Computed properties of CaZnBiH (P3m1)

This crystal was built from SrZnBiH (P3m1) by replacing Sr by Ba, then replacing Ba by Ca.

How was it computed?
Structure relaxed by HSE06 in the program VASP. Also run on that structure: RPA@r2SCAN (VASP). Relaxed separately: r2SCAN (VASP).

Computing times, on virtual CPUs of a shared Intel Xeon server
Method | k-points | One run
HSE06 (VASP) | 4×4×3 | not given
r2SCAN (VASP) | 8×8×6 | not given
GLLB-SC (GPAW) | 8×8×6 | 43 s on 2 CPUs
r2SCANh (VASP) | 4×4×4 | not given
RPA@r2SCAN (VASP) | n/a | not given
One run is the wall time to compute the 4-atom cell from scratch, at fixed geometry with those k-points, plus any analysis of its bands, orbitals and charges, which differs between methods. Semilocal runs correct the energies, forces and stresses of HSE06 (VASP) for a coarse k-mesh, and a single run's time leaves them out. The RPA's time for a cell covers about twenty starts of its program, on the primitive cell and several k-meshes, which count as one run.

Spin-orbit coupling is left out of the properties listed below, though the crystal holds Bi. The RPA's numerical error is about 5 meV per atom in a crystal with a clear gap and 15 in one without, or at times three times that, so it doesn't resolve smaller differences. The HSE06 k-mesh is coarse, which can put its gap about 0.05 eV off.

Where are the atoms?
The crystal is trigonal, P3m1 (No. 156), with a = 4.441 Å, c = 4.909 Å. Its sites are H 1b (1/3, 2/3, 0.040); Zn 1b (1/3, 2/3, 0.385); Ca 1a (0, 0, 0.002); Bi 1c (2/3, 1/3, 0.558). Ca has 3 H at 2.57 Å.

What does the calculation predict?
Property | HSE06 | r2SCAN | RPA@r2SCAN
Band gap (eV) | 1.15 | 0.99 | n/a
Formation energy (eV/atom) | −0.477 | −0.517 | −0.472
Volume per atom (Å³) | 20.96 | 20.75 | n/a
Harmonic-mean electron mass (m_e) | n/a | 0.224 | n/a
Harmonic-mean hole mass (m_e) | n/a | 0.11 | n/a

In HSE06 the gap is indirect. GLLB-SC in the program GPAW disagrees on the harmonic-mean electron mass, giving 0.049 m_e. Local-orbital LDA in the program PySCF disagrees on the band gap, giving 0.58 eV.

What is known of its stability?
At 0 K, the machine-learned potential PET-OMAD-S+D3(BJ) finds no imaginary vibration in a supercell of 32 atoms.